Crystal record: Li4CaN2 (I41/amd)

This crystal was derived from Li4SrN2 (C2/c) by replacing Sr by Ca.

Method
Structure relaxed by PBEsol in the program Quantum ESPRESSO. Also run on that structure: r2SCAN (VASP). Relaxed separately: the machine-learned potential MACE-MPA-0.

Computing times, on virtual CPUs of a shared server
Method | k-points | One run
PBEsol (Quantum ESPRESSO) | 7×7×7 | 2.9 min on 2 CPUs
r2SCAN (VASP) | 7×7×7 | not given
MACE-MPA-0 | n/a | under 1 s on 1 CPU
One run is the wall time to compute the 14-atom cell from scratch, at fixed geometry with those k-points, plus any analysis of its bands, orbitals and charges, which differs between methods.

Structure
The crystal is tetragonal (I41/amd). Its primitive cell in POSCAR format:
Li4CaN2
1.0
2.6406 -2.6406 -0.0008
2.6406 2.6406 -0.0008
-2.6367 0 12.653
Li N Ca
8 4 2
Direct
0.2286 0.9786 0.9571
0.9786 0.2286 0.4571
0.559 0.309 0.6181
0.309 0.559 0.1181
0.441 0.691 0.3819
0.7714 0.0214 0.0429
0.0214 0.7714 0.5429
0.691 0.441 0.8819
0.6891 0.9391 0.8783
0.9391 0.6891 0.3783
0.3109 0.0609 0.1217
0.0609 0.3109 0.6217
0.125 0.875 0.75
0.875 0.125 0.25

Stability
At 0 K, MACE-MPA-0 finds no imaginary vibration in a supercell of 56 atoms.

Properties
Band gap (eV): PBEsol gives 1.38, r2SCAN gives 1.84
Formation energy (eV/atom): PBEsol gives −0.563, MACE-MPA-0 gives −0.532
Volume per atom (Å³): PBEsol gives 12.60, MACE-MPA-0 gives 12.83
Bulk modulus (GPa): MACE-MPA-0 gives 61
Harmonic-mean electron mass (m_e): PBEsol gives 0.305
Harmonic-mean hole mass (m_e): PBEsol gives 3.27

In PBEsol the gap is indirect; the valence edge is mainly N p; the conduction edge is mainly Li s and N s.